Relaxed structures: Co2WSi3

Biaxial strain was applied to Co2WSi3 in the (001) plane. Positive strain is tensile. Indices refer to the conventional cell of the ordered crystal (P-4m2). The atoms and the rest of the lattice relaxed, so that the only stress is the imposed one.

Co2WSi3 (P-4m2), relaxed in PBEsol (VASP):
{"group": "P-4m2", "cell": {"a": 3.84, "c": 5.421}, "sites": [["Co", "2g", 0, 0.5, 0.248], ["Si", "1a", 0, 0, 0], ["Si", "1c", 0.5, 0.5, 0.5], ["Si", "1d", 0, 0, 0.5], ["W", "1b", 0.5, 0.5, 0]]}

Co2WSi3 (P-4m2), relaxed in SOGGA (VASP):
{"group": "P-4m2", "cell": {"a": 3.83, "c": 5.408}, "sites": [["Co", "2g", 0, 0.5, 0.2482], ["Si", "1a", 0, 0, 0], ["Si", "1c", 0.5, 0.5, 0.5], ["Si", "1d", 0, 0, 0.5], ["W", "1b", 0.5, 0.5, 0]]}

Co2WSi3 (P-4m2), -0.8% biaxial strain in the (001) plane, relaxed in HSE06 (VASP):
{"group": "P-4m2", "cell": {"a": 3.801, "c": 5.428}, "sites": [["Co", "2g", 0, 0.5, 0.2482], ["Si", "1a", 0, 0, 0], ["Si", "1c", 0.5, 0.5, 0.5], ["Si", "1d", 0, 0, 0.5], ["W", "1b", 0.5, 0.5, 0]]}

Co2WSi3 (P-4m2), -0.8% biaxial strain in the (001) plane, relaxed in PBEsol (VASP):
{"group": "P-4m2", "cell": {"a": 3.81, "c": 5.456}, "sites": [["Co", "2g", 0, 0.5, 0.2486], ["Si", "1a", 0, 0, 0], ["Si", "1c", 0.5, 0.5, 0.5], ["Si", "1d", 0, 0, 0.5], ["W", "1b", 0.5, 0.5, 0]]}

Co2WSi3 (P-4m2), -0.8% biaxial strain in the (001) plane, relaxed in r2SCAN (VASP):
{"group": "P-4m2", "cell": {"a": 3.816, "c": 5.466}, "sites": [["Co", "2g", 0, 0.5, 0.2486], ["Si", "1a", 0, 0, 0], ["Si", "1c", 0.5, 0.5, 0.5], ["Si", "1d", 0, 0, 0.5], ["W", "1b", 0.5, 0.5, 0]]}

Co2WSi3 (P-4m2), -0.8% biaxial strain in the (001) plane, relaxed in SOGGA (VASP):
{"group": "P-4m2", "cell": {"a": 3.8, "c": 5.443}, "sites": [["Co", "2g", 0, 0.5, 0.2487], ["Si", "1a", 0, 0, 0], ["Si", "1c", 0.5, 0.5, 0.5], ["Si", "1d", 0, 0, 0.5], ["W", "1b", 0.5, 0.5, 0]]}

Co2WSi3 (P-4m2), +0.8% biaxial strain in the (001) plane, relaxed in HSE06 (VASP):
{"group": "P-4m2", "cell": {"a": 3.863, "c": 5.361}, "sites": [["Co", "2g", 0, 0.5, 0.2472], ["Si", "1a", 0, 0, 0], ["Si", "1c", 0.5, 0.5, 0.5], ["Si", "1d", 0, 0, 0.5], ["W", "1b", 0.5, 0.5, 0]]}

Co2WSi3 (P-4m2), +0.8% biaxial strain in the (001) plane, relaxed in PBEsol (VASP):
{"group": "P-4m2", "cell": {"a": 3.871, "c": 5.388}, "sites": [["Co", "2g", 0, 0.5, 0.2475], ["Si", "1a", 0, 0, 0], ["Si", "1c", 0.5, 0.5, 0.5], ["Si", "1d", 0, 0, 0.5], ["W", "1b", 0.5, 0.5, 0]]}

Co2WSi3 (P-4m2), +0.8% biaxial strain in the (001) plane, relaxed in r2SCAN (VASP):
{"group": "P-4m2", "cell": {"a": 3.877, "c": 5.398}, "sites": [["Co", "2g", 0, 0.5, 0.2475], ["Si", "1a", 0, 0, 0], ["Si", "1c", 0.5, 0.5, 0.5], ["Si", "1d", 0, 0, 0.5], ["W", "1b", 0.5, 0.5, 0]]}

Co2WSi3 (P-4m2), +0.8% biaxial strain in the (001) plane, relaxed in SOGGA (VASP):
{"group": "P-4m2", "cell": {"a": 3.861, "c": 5.375}, "sites": [["Co", "2g", 0, 0.5, 0.2477], ["Si", "1a", 0, 0, 0], ["Si", "1c", 0.5, 0.5, 0.5], ["Si", "1d", 0, 0, 0.5], ["W", "1b", 0.5, 0.5, 0]]}

Co2WSi3 (P-4m2), +1.6% biaxial strain in the (001) plane, relaxed in HSE06 (VASP):
{"group": "P-4m2", "cell": {"a": 3.893, "c": 5.33}, "sites": [["Co", "2g", 0, 0.5, 0.2468], ["Si", "1a", 0, 0, 0], ["Si", "1c", 0.5, 0.5, 0.5], ["Si", "1d", 0, 0, 0.5], ["W", "1b", 0.5, 0.5, 0]]}

Co2WSi3 (P-4m2), +1.6% biaxial strain in the (001) plane, relaxed in PBEsol (VASP):
{"group": "P-4m2", "cell": {"a": 3.902, "c": 5.355}, "sites": [["Co", "2g", 0, 0.5, 0.247], ["Si", "1a", 0, 0, 0], ["Si", "1c", 0.5, 0.5, 0.5], ["Si", "1d", 0, 0, 0.5], ["W", "1b", 0.5, 0.5, 0]]}

Co2WSi3 (P-4m2), +1.6% biaxial strain in the (001) plane, relaxed in r2SCAN (VASP):
{"group": "P-4m2", "cell": {"a": 3.908, "c": 5.367}, "sites": [["Co", "2g", 0, 0.5, 0.247], ["Si", "1a", 0, 0, 0], ["Si", "1c", 0.5, 0.5, 0.5], ["Si", "1d", 0, 0, 0.5], ["W", "1b", 0.5, 0.5, 0]]}

Co2WSi3 (P-4m2), +1.6% biaxial strain in the (001) plane, relaxed in SOGGA (VASP):
{"group": "P-4m2", "cell": {"a": 3.892, "c": 5.343}, "sites": [["Co", "2g", 0, 0.5, 0.2472], ["Si", "1a", 0, 0, 0], ["Si", "1c", 0.5, 0.5, 0.5], ["Si", "1d", 0, 0, 0.5], ["W", "1b", 0.5, 0.5, 0]]}

Co2WSi3 (P-4m2), +1.6% biaxial strain in the (001) plane, other dimensions held, relaxed in HSE06 (VASP):
{"group": "P-4m2", "cell": {"a": 3.893, "c": 5.394}, "sites": [["Co", "2g", 0, 0.5, 0.2464], ["Si", "1a", 0, 0, 0], ["Si", "1c", 0.5, 0.5, 0.5], ["Si", "1d", 0, 0, 0.5], ["W", "1b", 0.5, 0.5, 0]]}

Co2WSi3 (P-4m2), +1.6% biaxial strain in the (001) plane, other dimensions held, relaxed in PBEsol (VASP):
{"group": "P-4m2", "cell": {"a": 3.902, "c": 5.421}, "sites": [["Co", "2g", 0, 0.5, 0.2466], ["Si", "1a", 0, 0, 0], ["Si", "1c", 0.5, 0.5, 0.5], ["Si", "1d", 0, 0, 0.5], ["W", "1b", 0.5, 0.5, 0]]}

Co2WSi3 (P-4m2), +1.6% biaxial strain in the (001) plane, other dimensions held, relaxed in r2SCAN (VASP):
{"group": "P-4m2", "cell": {"a": 3.908, "c": 5.432}, "sites": [["Co", "2g", 0, 0.5, 0.2466], ["Si", "1a", 0, 0, 0], ["Si", "1c", 0.5, 0.5, 0.5], ["Si", "1d", 0, 0, 0.5], ["W", "1b", 0.5, 0.5, 0]]}

Co2WSi3 (P-4m2), +1.6% biaxial strain in the (001) plane, other dimensions held, relaxed in SOGGA (VASP):
{"group": "P-4m2", "cell": {"a": 3.892, "c": 5.408}, "sites": [["Co", "2g", 0, 0.5, 0.2468], ["Si", "1a", 0, 0, 0], ["Si", "1c", 0.5, 0.5, 0.5], ["Si", "1d", 0, 0, 0.5], ["W", "1b", 0.5, 0.5, 0]]}
